Relaxed structures: ZrMo2

The amount of Hf in ZrMo2 was varied, by putting it in place of one Zr atom in cells of 24 and 12 atoms. In each cell the atoms and the lattice relaxed.

Hf substituting for Zr in ZrMo2 (Fd-3m), 12.5% Hf, relaxed in r2SCAN (VASP):
{"group": "P-43m", "cell": {"a": 7.59}, "sites": [["Hf", "1b", 0.5, 0.5, 0.5], ["Mo", "4e", 0.1252, 0.1252, 0.8748], ["Mo", "12i", 0.1256, 0.3754, 0.6246], ["Zr", "3d", 0, 0, 0.5], ["Zr", "4e", 0.2502, 0.2502, 0.2502]]}

Hf substituting for Zr in ZrMo2 (Fd-3m), 12.5% Hf, relaxed in PBEsol (Quantum ESPRESSO):
{"group": "P-43m", "cell": {"a": 7.52}, "sites": [["Hf", "1b", 0.5, 0.5, 0.5], ["Mo", "4e", 0.1252, 0.1252, 0.8748], ["Mo", "12i", 0.1255, 0.3754, 0.6246], ["Zr", "3d", 0, 0, 0.5], ["Zr", "4e", 0.2501, 0.2501, 0.2501]]}

Hf substituting for Zr in ZrMo2 (Fd-3m), 12.5% Hf, relaxed in LDA (SIESTA):
{"group": "P-43m", "cell": {"a": 7.489}, "sites": [["Hf", "1b", 0.5, 0.5, 0.5], ["Mo", "4e", 0.1252, 0.1252, 0.8748], ["Mo", "12i", 0.1257, 0.3755, 0.6245], ["Zr", "3d", 0, 0, 0.5], ["Zr", "4e", 0.2502, 0.2502, 0.2502]]}

Hf substituting for Zr in ZrMo2 (Fd-3m), 25% Hf, relaxed in r2SCAN (VASP):
{"group": "P-4m2", "cell": {"a": 5.362, "c": 7.59}, "sites": [["Hf", "1c", 0.5, 0.5, 0.5], ["Mo", "4j", 0, 0.2504, 0.3759], ["Mo", "4k", 0.2504, 0.5, 0.1259], ["Zr", "1a", 0, 0, 0], ["Zr", "2g", 0, 0.5, 0.7496]]}

Hf substituting for Zr in ZrMo2 (Fd-3m), 25% Hf, relaxed in PBEsol (Quantum ESPRESSO):
{"group": "P-4m2", "cell": {"a": 5.313, "c": 7.523}, "sites": [["Hf", "1c", 0.5, 0.5, 0.5], ["Mo", "4j", 0, 0.2503, 0.3757], ["Mo", "4k", 0.2503, 0.5, 0.1257], ["Zr", "1a", 0, 0, 0], ["Zr", "2g", 0, 0.5, 0.7498]]}

Hf substituting for Zr in ZrMo2 (Fd-3m), 25% Hf, relaxed in PBE (VASP):
{"group": "P-4m2", "cell": {"a": 5.373, "c": 7.607}, "sites": [["Hf", "1c", 0.5, 0.5, 0.5], ["Mo", "4j", 0, 0.2503, 0.3758], ["Mo", "4k", 0.2503, 0.5, 0.1258], ["Zr", "1a", 0, 0, 0], ["Zr", "2g", 0, 0.5, 0.7497]]}

Hf substituting for Zr in ZrMo2 (Fd-3m), 25% Hf, relaxed in LDA (SIESTA):
{"group": "P-4m2", "cell": {"a": 5.29, "c": 7.488}, "sites": [["Hf", "1c", 0.5, 0.5, 0.5], ["Mo", "4j", 0, 0.2505, 0.3759], ["Mo", "4k", 0.2505, 0.5, 0.1259], ["Zr", "1a", 0, 0, 0], ["Zr", "2g", 0, 0.5, 0.7496]]}
